Computed properties of SrVNiAs2 (I-4m2)

The starting structure is a calculated one from the Alexandria database (agm005021544).

VASP relaxed the cell in PBEsol, with PBE PAW potentials (V_sv, Ni, As, Sr_sv), a 500 eV cutoff, Gaussian smearing of 0.1 eV. That geometry also served for the hybrid HSE06 (VASP). A copy was also relaxed with the machine-learned potential MACE-MPA-0.

Computing times, on virtual CPUs of a shared AMD EPYC server
Method | k-points | One run
PBEsol (VASP) | 10×10×10 | not given
rMS-RPBEl (VASP) | 10×10×10 | not given
r2SCAN (our DFT code) | 10×10×10 | 89 s on 1 CPU
HSE06 (VASP) | 8×8×8 | not given
MACE-MPA-0 | n/a | under 1 s on 1 CPU
PBEsol+DMFT (w2dynamics) | 10×10×10 | not given
One run is the wall time to compute the 5-atom cell from scratch, at fixed geometry with those k-points, plus any analysis of its bands, orbitals and charges, which differs between methods. HSE06 (VASP) takes its exact exchange from every second k-point along each axis. DMFT's k-points and times are for primitive cells, which can have fewer atoms, and one run covers its bands and all the iterations of its loop.

HSE06 tends to make a metal's bands too wide and its moments too large, so a GGA is often nearer to measurement. The density of states is a broadened average over interpolated bands, and can be 20% or more from the value at the Fermi level itself. Bulk SrVNiAs2 was computed with parallel spins. At its relaxed geometry under PBEsol, one antiparallel start ends within 15 meV per magnetic atom, so the true order is left open.

Property | PBEsol | HSE06 | MACE-MPA-0
Formation energy (eV/atom) | −0.721 | n/a | −0.702
Spin moment per atom (μB) | 0.20 | 0.22 | n/a
Volume per atom (Å³) | 18.97 | n/a | 19.97
Bulk modulus (GPa) | n/a | n/a | 60
Density of states at E_F (states/eV per atom) | 0.49 | 0.18 | n/a

It has no band gap in PBEsol, and the states at the Fermi level are mainly V d and Ni d. It has none in HSE06 either. The hybrid HSE06 in our DFT code has no result, as its electronic state failed the program's own checks. The hybrid HISS in our DFT code has no result, as its electronic state failed the program's own checks. Dynamical mean-field theory (PBEsol+DMFT in w2dynamics; U = 8.5 eV and J = 0.93 eV on Ni d; U = 4.9 eV and J = 0.64 eV on V d; a static U of 2 eV on As p) describes the paramagnet at 600 K. Such results depend on U and J, and some true Mott insulators stay metals. The paramagnet is a metal whose quasiparticles are damped, so its mass enhancement is rough. It has a mass enhancement of 1.9 and unscreened d moments of up to 1.0 μB.

At 0 K, r2SCAN in our DFT code finds no imaginary vibration at the zone centre.

{"space_group": "I-4m2 (No. 119)", "abc_angstrom": [3.941, 3.941, 12.214], "angles": [90, 90, 90], "sites": [["V", "2c", 0, 0.5, 0.25], ["Ni", "2d", 0.5, 0, 0.25], ["As", "4e", 0, 0, 0.3613], ["Sr", "2a", 0, 0, 0]]}